Relaxed structures: SnSi5C6

One point defect at a time was put into SnSi5C6: Sn-on-Si antisite (site 1 of 5); C interstitial; H interstitial. The perfect cell has 48 atoms. Its lattice was held, and the atoms relaxed.

A neutral Sn-on-Si antisite (site 1 of 5) in SnSi5C6 (P3m1), 48-atom cell, relaxed in PBEsol (VASP):
{"group": "P3m1", "cell": {"a": 6.319, "c": 15.578}, "sites": [["C", "1a", 0, 0, 0.0386], ["C", "1a", 0, 0, 0.7022], ["C", "1b", "1/3", "2/3", 0.3563], ["C", "1b", "1/3", "2/3", 0.8786], ["C", "1c", "2/3", "1/3", 0.2006], ["C", "1c", "2/3", "1/3", 0.5595], ["C", "3d", 0.0004, 0.5002, 0.717], ["C", "3d", 0.0012, 0.5006, 0.0415], ["C", "3d", 0.1661, 0.3321, 0.2002], ["C", "3d", 0.1692, 0.3383, 0.5563], ["C", "3d", 0.3335, 0.1667, 0.3591], ["C", "3d", 0.3592, 0.1796, 0.882], ["Si", "1a", 0, 0, 0.1601], ["Si", "1b", "1/3", "2/3", 0.0007], ["Si", "1c", "2/3", "1/3", 0.3214], ["Si", "1c", "2/3", "1/3", 0.6776], ["Si", "3d", 0.0005, 0.5003, 0.1617], ["Si", "3d", 0.1661, 0.3322, 0.3208], ["Si", "3d", 0.1686, 0.3373, 0.6739], ["Si", "3d", 0.3378, 0.1689, 0.0017], ["Si", "3d", 0.501, 0.002, 0.8391], ["Sn", "1a", 0, 0, 0.8368], ["Sn", "1b", "1/3", "2/3", 0.4946], ["Sn", "3d", 0.3338, 0.1669, 0.4994]]}

A neutral C interstitial in SnSi5C6 (P3m1), 48-atom cell, spin-polarized, relaxed in PBEsol (VASP):
49
Lattice="6.3194 0 0 -3.1597 5.4727 0 0 0 15.5782" pbc="T T T"
C 1.6 4.553 0.537
C 0.007 1.825 0.568
C 3.162 1.833 0.592
C -1.583 4.561 0.592
Si 0.021 1.816 2.437
Si 1.617 4.543 2.394
Si 3.175 1.817 2.47
Si -1.562 4.557 2.47
C 4.762 0.866 2.983
C 0.055 3.659 2.983
C 1.591 0.91 3.075
C 3.183 3.639 3.114
Si 4.755 0.831 4.834
Si 0.081 3.682 4.834
Si 1.565 0.925 4.956
Si 3.052 3.715 5.02
C -1.359 2.613 5.229
C 3.16 0.004 5.513
C -0.025 0.047 5.559
C 1.531 2.741 5.559
C 4.222 3.039 6.298
Sn 3.145 0.013 7.716
Sn 6.292 0.017 7.758
Sn 1.555 2.758 7.758
Sn 4.653 2.79 8.281
C 1.57 0.922 8.671
C 4.707 0.845 8.774
C 0.045 3.716 8.774
C 2.987 3.752 8.858
Si 1.561 0.927 10.536
Si 4.711 0.892 10.609
Si 0.007 3.689 10.609
Si 3.076 3.701 10.653
C -0.018 1.839 11.161
C 3.131 1.84 11.178
C -1.604 4.584 11.178
C 1.535 4.591 11.283
Si -0.008 1.833 13.047
Si 3.142 1.831 13.059
Si -1.591 4.579 13.059
Si 1.557 4.578 13.123
C -0.004 0.015 13.664
C 3.136 0.018 13.691
C 1.568 2.738 13.664
C 4.729 2.747 13.655
Si 0.012 0.006 15.536
Si -1.579 2.74 15.544
Si 1.584 2.729 15.536
Si 3.156 0.006 15.564

A neutral H interstitial in SnSi5C6 (P3m1), 48-atom cell, relaxed in PBEsol (VASP):
49
Lattice="6.3194 0 0 -3.1597 5.4727 0 0 0 15.5782" pbc="T T T"
C -0.025 1.847 0.581
C 3.135 1.845 0.576
C -1.605 4.583 0.579
C 1.553 4.584 0.576
Si 3.143 1.85 2.455
Si -0.016 1.852 2.464
Si -1.597 4.588 2.462
Si 1.561 4.589 2.455
C 1.568 0.939 3.07
C 4.723 0.94 3.064
C -0.015 3.681 3.07
C 3.14 3.674 3.057
Si 1.579 0.948 4.945
Si 4.734 0.946 4.935
Si -0.002 3.686 4.945
Si 3.144 3.676 4.924
C -0.006 0.03 5.518
C -1.589 2.772 5.518
C 1.571 2.768 5.543
C 3.167 0.042 5.562
Sn 3.208 0.065 7.749
Sn -1.628 2.846 7.671
Sn 1.541 2.751 7.723
Sn -3.121 5.432 7.671
C 1.584 0.923 8.684
C -0.021 3.703 8.684
C 3.107 3.655 8.697
C 4.85 1.013 8.777
H -0.533 1.554 9.048
Si 3.118 3.662 10.549
Si 1.537 0.917 10.552
Si -0.049 3.664 10.552
Si 4.668 0.908 10.659
C -0.047 1.834 11.164
C 3.099 1.841 11.166
C -1.625 4.572 11.15
C 1.532 4.556 11.166
Si -1.618 4.576 13.047
Si -0.033 1.842 13.059
Si 3.117 1.842 13.061
Si 1.542 4.57 13.061
C 3.122 0.015 13.65
C 6.284 0.016 13.651
C 1.543 2.752 13.663
C 4.703 2.754 13.651
Si 3.131 0.021 15.546
Si 6.293 0.022 15.548
Si 4.713 2.758 15.548
Si 1.553 2.758 15.554
